InB3As2Sb2 (R3m)

InB3As2Sb2 was modelled from InAl3P2Sb2 (R3m; itself made from AlP by substitution) by replacing P by As, then replacing Al by B.

How was it computed?
We optimised the atoms and lattice with plane-wave r2SCAN in our DFT code, keeping the symmetry. For comparison we relaxed it with PBEsol (our DFT code), the machine-learned potential PET-MAD-S 1.6 and the hybrid HISS (our DFT code).

Computing times, on virtual CPUs of a shared AMD EPYC server
Method | k-points | One run
r2SCAN (our DFT code) | 10×10×10 | 2 min on 1 CPU
PBEsol (our DFT code) | 10×10×10 | 2 min on 1 CPU
LAK (VASP) | 10×10×10 | not given
TASK (VASP) | 10×10×10 | not given
HSE06 (our DFT code) | 10×10×10 | 53 s on 16 CPUs
HISS (our DFT code) | 10×10×10 | 60 s on 16 CPUs
PET-MAD-S 1.6 | n/a | under 1 s on 1 CPU
One run is the wall time to compute the 8-atom cell from scratch, at fixed geometry with those k-points, plus any analysis of its bands, orbitals and charges, which differs between methods.

HISS is a doubly range-separated hybrid on PBE, with exact exchange only at middle range. The density of states is a broadened average over interpolated bands, and can be 20% or more from the value at the Fermi level itself.

Where are the atoms?
The crystal is trigonal (R3m). Its primitive cell in extended XYZ format, in Å:
8
Lattice="-1.8804 -3.2569 0 3.7607 0 0 0 2.1712 12.619" pbc="T T T"
B 0 0 9.204
B 1.88 1.086 6.487
B 1.88 -1.086 3.462
As 0 0 11.258
As 1.88 1.086 8.56
In 1.88 -1.086 12.516
Sb 1.88 -1.086 5.742
Sb 0 0 2.711

What does the calculation predict?
Property | Method and value
Formation energy (eV/atom) | r2SCAN gives 0.225, PBEsol gives 0.302, PET-MAD-S 1.6 gives 0.205
Volume per atom (Å³) | r2SCAN gives 19.32, PBEsol gives 18.93, PET-MAD-S 1.6 gives 19.16, HISS gives 18.83
Bulk modulus (GPa) | PET-MAD-S 1.6 gives 88
Density of states at E_F (states/eV per atom) | r2SCAN gives 0.06, PBEsol gives 0.13
Highest phonon at Γ (cm⁻¹) | r2SCAN gives 646, PBEsol gives 634, PET-MAD-S 1.6 gives 642

It has no band gap in r2SCAN.

What is known of its stability?
At 0 K, r2SCAN finds no imaginary vibration at the zone centre. In r2SCAN it is unstable against its elements.